Crystal record: GePbC (P3m1)

This crystal was built from GeSiC (P3m1; itself made from C by substitution) by replacing Si by Pb.

PBEsol: plane-wave DFT (GPAW), gave the structure
MACE-MPA-0: machine-learned potential, relaxed for itself

Computing times, on virtual CPUs of a shared server
Method | k-points | One run
PBEsol (GPAW) | 13×13×4 | 2.7 min on 2 CPUs
MACE-MPA-0 | n/a | under 1 s on 1 CPU
One run is the wall time to compute the 6-atom cell from scratch, at fixed geometry with those k-points, plus any analysis of its bands, orbitals and charges, which differs between methods.

The cell's proportions changed by 27% as it relaxed. A machine-learned potential finds that this structure, once disturbed, distorts and gains at least 21 meV per atom. The density of states is a broadened average over interpolated bands, and can be 20% or more from the value at the Fermi level itself. The formation energy's elemental references include diamond-cubic C.

{"space_group": "P3m1 (No. 156)", "abc_angstrom": [3.406, 3.406, 11.578], "angles": [90, 90, 120], "sites": [["C", "1a", 0, 0, 0.9812], ["C", "1c", 0.6667, 0.3333, 0.6931], ["Pb", "1c", 0.6667, 0.3333, 0.8959], ["Pb", "1b", 0.3333, 0.6667, 0.3923], ["Ge", "1b", 0.3333, 0.6667, 0.6403], ["Ge", "1a", 0, 0, 0.1473]]}

Property | Method and value
Formation energy (eV/atom) | PBEsol gives 0.887, MACE-MPA-0 gives 0.853
Volume per atom (Å³) | PBEsol gives 19.39, MACE-MPA-0 gives 19.82
Bulk modulus (GPa) | MACE-MPA-0 gives 57
Density of states at E_F (states/eV per atom) | PBEsol gives 0.37

It has no band gap in PBEsol, and the states at the Fermi level are mainly C p, Pb p and Ge p.

At 0 K, MACE-MPA-0 finds it unstable, with imaginary vibration in a supercell of 24 atoms (down to 79i cm⁻¹). In PBEsol it is unstable against its elements.